Relaxed structures: UGe2

Biaxial strain was applied to UGe2 in the (100) plane. Positive strain is tensile. The atoms and the rest of the lattice relaxed, so that the only stress is the imposed one.

UGe2 (Cmmm), spin-polarized, relaxed in PBEsol:
{"group": "Cmmm", "cell": {"a": 4.04, "b": 13.622, "c": 4.177}, "sites": [["Ge", "2a", 0, 0, 0], ["Ge", "2c", 0, 0.5, 0.5], ["Ge", "4i", 0, 0.3218, 0], ["U", "4j", 0, 0.1494, 0.5]]}

UGe2 (Cmmm), spin-polarized, relaxed in LDA:
{"group": "Cmmm", "cell": {"a": 4.017, "b": 13.46, "c": 4.143}, "sites": [["Ge", "2a", 0, 0, 0], ["Ge", "2c", 0, 0.5, 0.5], ["Ge", "4i", 0, 0.3229, 0], ["U", "4j", 0, 0.1497, 0.5]]}

UGe2 (Cmmm), +1.5% biaxial strain in the (100) plane, spin-polarized, relaxed in PBEsol:
{"group": "Cmmm", "cell": {"a": 3.992, "b": 13.826, "c": 4.24}, "sites": [["Ge", "2a", 0, 0, 0], ["Ge", "2c", 0, 0.5, 0.5], ["Ge", "4i", 0, 0.3188, 0], ["U", "4j", 0, 0.1486, 0.5]]}

UGe2 (Cmmm), +1.5% biaxial strain in the (100) plane, spin-polarized, relaxed in LDA:
{"group": "Cmmm", "cell": {"a": 3.97, "b": 13.666, "c": 4.205}, "sites": [["Ge", "2a", 0, 0, 0], ["Ge", "2c", 0, 0.5, 0.5], ["Ge", "4i", 0, 0.3198, 0], ["U", "4j", 0, 0.1487, 0.5]]}

UGe2 (Cmmm), +3% biaxial strain in the (100) plane, spin-polarized, relaxed in PBEsol:
{"group": "Cmmm", "cell": {"a": 3.945, "b": 14.031, "c": 4.302}, "sites": [["Ge", "2a", 0, 0, 0], ["Ge", "2c", 0, 0.5, 0.5], ["Ge", "4i", 0, 0.3163, 0], ["U", "4j", 0, 0.1481, 0.5]]}

UGe2 (Cmmm), +3% biaxial strain in the (100) plane, spin-polarized, relaxed in LDA:
{"group": "Cmmm", "cell": {"a": 3.926, "b": 13.867, "c": 4.268}, "sites": [["Ge", "2a", 0, 0, 0], ["Ge", "2c", 0, 0.5, 0.5], ["Ge", "4i", 0, 0.3172, 0], ["U", "4j", 0, 0.148, 0.5]]}

UGe2 (Cmmm), +4.5% biaxial strain in the (100) plane, spin-polarized, relaxed in PBEsol:
{"group": "Cmmm", "cell": {"a": 3.899, "b": 14.235, "c": 4.365}, "sites": [["Ge", "2a", 0, 0, 0], ["Ge", "2c", 0, 0.5, 0.5], ["Ge", "4i", 0, 0.3145, 0], ["U", "4j", 0, 0.1479, 0.5]]}

UGe2 (Cmmm), +4.5% biaxial strain in the (100) plane, spin-polarized, relaxed in LDA:
{"group": "Cmmm", "cell": {"a": 3.881, "b": 14.069, "c": 4.33}, "sites": [["Ge", "2a", 0, 0, 0], ["Ge", "2c", 0, 0.5, 0.5], ["Ge", "4i", 0, 0.3151, 0], ["U", "4j", 0, 0.1476, 0.5]]}

UGe2 (Cmmm), +4.5% biaxial strain in the (100) plane, other dimensions held, spin-polarized, relaxed in PBEsol:
{"group": "Cmmm", "cell": {"a": 4.04, "b": 14.235, "c": 4.365}, "sites": [["Ge", "2a", 0, 0, 0], ["Ge", "2c", 0, 0.5, 0.5], ["Ge", "4i", 0, 0.315, 0], ["U", "4j", 0, 0.1468, 0.5]]}

UGe2 (Cmmm), +4.5% biaxial strain in the (100) plane, other dimensions held, spin-polarized, relaxed in LDA:
{"group": "Cmmm", "cell": {"a": 4.016, "b": 14.069, "c": 4.33}, "sites": [["Ge", "2a", 0, 0, 0], ["Ge", "2c", 0, 0.5, 0.5], ["Ge", "4i", 0, 0.3157, 0], ["U", "4j", 0, 0.1465, 0.5]]}
